Relaxed structures: OsS2

In OsS2, one S atom in 32 was replaced by N, P or Cl. All runs used one cell of 48 atoms, in which the atoms and the lattice relaxed.

OsS2 (Pa-3), relaxed in r2SCAN:
{"group": "Pa-3", "cell": {"a": 5.639}, "sites": [["Os", "4b", 0, 0, 0.5], ["S", "8c", 0.1151, 0.1151, 0.1151]]}

N substituting for S in OsS2 (Pa-3), 1 in 32, relaxed in r2SCAN:
{"group": "R3", "cell": {"a": 15.882, "c": 9.742}, "sites": [["N", "3a", 0, 0, 0.6526], ["Os", "3a", 0, 0, 0.2499], ["Os", "9b", 0.0003, 0.75, 0.2503], ["Os", "9b", 0.0004, 0.2502, 0.2502], ["Os", "9b", 0.0833, 0.1667, 0.9135], ["Os", "9b", 0.1633, 0.0816, 0.5873], ["Os", "9b", 0.1667, 0.8332, 0.5832], ["S", "3a", 0, 0, 0.8361], ["S", "9b", 0.0064, 0.378, 0.3784], ["S", "9b", 0.007, 0.8797, 0.3807], ["S", "9b", 0.039, 0.8279, 0.7109], ["S", "9b", 0.0449, 0.7049, 0.4551], ["S", "9b", 0.0451, 0.204, 0.4559], ["S", "9b", 0.1276, 0.0063, 0.12], ["S", "9b", 0.1606, 0.4556, 0.4553], ["S", "9b", 0.1667, 0.3335, 0.9681], ["S", "9b", 0.1686, 0.8314, 0.2006], ["S", "9b", 0.1734, 0.7113, 0.7111]]}

N substituting for S in OsS2 (Pa-3), 1 in 32, relaxed in PBEsol:
{"group": "R3", "cell": {"a": 15.769, "c": 9.683}, "sites": [["N", "3a", 0, 0, 0.6507], ["Os", "3a", 0, 0, 0.2498], ["Os", "9b", 0.0002, 0.7499, 0.2503], ["Os", "9b", 0.0004, 0.2503, 0.2502], ["Os", "9b", 0.0833, 0.9167, 0.9138], ["Os", "9b", 0.1625, 0.0811, 0.5872], ["Os", "9b", 0.1667, 0.8332, 0.5832], ["S", "3a", 0, 0, 0.8373], ["S", "9b", 0.006, 0.3778, 0.3783], ["S", "9b", 0.0063, 0.8793, 0.3802], ["S", "9b", 0.0393, 0.8285, 0.7105], ["S", "9b", 0.0447, 0.7052, 0.4552], ["S", "9b", 0.0448, 0.2042, 0.456], ["S", "9b", 0.1274, 0.0056, 0.1204], ["S", "9b", 0.1612, 0.4559, 0.4555], ["S", "9b", 0.1667, 0.3334, 0.9677], ["S", "9b", 0.1687, 0.8312, 0.2014], ["S", "9b", 0.1729, 0.7111, 0.711]]}

P substituting for S in OsS2 (Pa-3), 1 in 32, relaxed in r2SCAN:
{"group": "R3", "cell": {"a": 15.977, "c": 9.76}, "sites": [["Os", "3a", 0, 0, 0.9998], ["Os", "9b", 0.0001, 0.4999, 0.9999], ["Os", "9b", 0.0837, 0.4167, 0.6668], ["Os", "9b", 0.0837, 0.667, 0.6669], ["Os", "9b", 0.0838, 0.9159, 0.667], ["Os", "9b", 0.167, 0.0837, 0.3337], ["P", "3a", 0, 0, 0.3855], ["S", "3a", 0, 0, 0.6104], ["S", "9b", 0.0005, 0.5002, 0.3848], ["S", "9b", 0.0019, 0.5009, 0.6152], ["S", "9b", 0.0061, 0.8782, 0.129], ["S", "9b", 0.0065, 0.3782, 0.1282], ["S", "9b", 0.0382, 0.8271, 0.4614], ["S", "9b", 0.0444, 0.2046, 0.2056], ["S", "9b", 0.0448, 0.705, 0.2052], ["S", "9b", 0.128, 0.0064, 0.8714], ["S", "9b", 0.1603, 0.4553, 0.205], ["S", "9b", 0.1732, 0.7116, 0.4613]]}

P substituting for S in OsS2 (Pa-3), 1 in 32, relaxed in PBEsol:
{"group": "R3", "cell": {"a": 15.868, "c": 9.693}, "sites": [["Os", "3a", 0, 0, 0.25], ["Os", "9b", 0.0001, 0.5, 0.25], ["Os", "9b", 0.0837, 0.9159, 0.917], ["Os", "9b", 0.0837, 0.667, 0.9169], ["Os", "9b", 0.0837, 0.4167, 0.9168], ["Os", "9b", 0.1674, 0.0839, 0.5836], ["P", "3a", 0, 0, 0.6346], ["S", "3a", 0, 0, 0.8613], ["S", "9b", 0.0005, 0.5002, 0.634], ["S", "9b", 0.0018, 0.5009, 0.866], ["S", "9b", 0.0056, 0.8779, 0.3788], ["S", "9b", 0.0059, 0.3779, 0.3779], ["S", "9b", 0.0385, 0.8276, 0.7111], ["S", "9b", 0.0442, 0.2048, 0.4559], ["S", "9b", 0.0445, 0.7052, 0.4555], ["S", "9b", 0.1277, 0.0059, 0.1217], ["S", "9b", 0.1609, 0.4556, 0.4553], ["S", "9b", 0.1726, 0.7113, 0.711]]}

Cl substituting for S in OsS2 (Pa-3), 1 in 32, relaxed in r2SCAN:
{"group": "R3", "cell": {"a": 15.958, "c": 9.799}, "sites": [["Cl", "3a", 0, 0, 0.6211], ["Os", "3a", 0, 0, 0.251], ["Os", "9b", 0.0003, 0.2505, 0.2499], ["Os", "9b", 0.0004, 0.7499, 0.2494], ["Os", "9b", 0.0826, 0.9171, 0.9172], ["Os", "9b", 0.1667, 0.3335, 0.5836], ["Os", "9b", 0.1708, 0.085, 0.5807], ["S", "3a", 0, 0, 0.8877], ["S", "9b", 0.0055, 0.8772, 0.3768], ["S", "9b", 0.0061, 0.3783, 0.3784], ["S", "9b", 0.0383, 0.8271, 0.711], ["S", "9b", 0.0446, 0.2065, 0.4549], ["S", "9b", 0.0448, 0.7054, 0.4553], ["S", "9b", 0.1285, 0.0059, 0.1238], ["S", "9b", 0.1609, 0.455, 0.4548], ["S", "9b", 0.1667, 0.8333, 0.9658], ["S", "9b", 0.1668, 0.8332, 0.2001], ["S", "9b", 0.1724, 0.7113, 0.7117]]}

Cl substituting for S in OsS2 (Pa-3), 1 in 32, relaxed in PBEsol:
{"group": "R3", "cell": {"a": 15.849, "c": 9.727}, "sites": [["Cl", "3a", 0, 0, 0.6231], ["Os", "3a", 0, 0, 0.2508], ["Os", "9b", 0.0003, 0.2505, 0.2499], ["Os", "9b", 0.0004, 0.7499, 0.2494], ["Os", "9b", 0.0827, 0.9171, 0.9169], ["Os", "9b", 0.1667, 0.3334, 0.5836], ["Os", "9b", 0.17, 0.0847, 0.5811], ["S", "3a", 0, 0, 0.8869], ["S", "9b", 0.0051, 0.8771, 0.3767], ["S", "9b", 0.0055, 0.378, 0.378], ["S", "9b", 0.0387, 0.8277, 0.7107], ["S", "9b", 0.0444, 0.2066, 0.4552], ["S", "9b", 0.0445, 0.7058, 0.4556], ["S", "9b", 0.1282, 0.0054, 0.1238], ["S", "9b", 0.1614, 0.4553, 0.4551], ["S", "9b", 0.1667, 0.8332, 0.9651], ["S", "9b", 0.1668, 0.3336, 0.2007], ["S", "9b", 0.1718, 0.711, 0.7113]]}
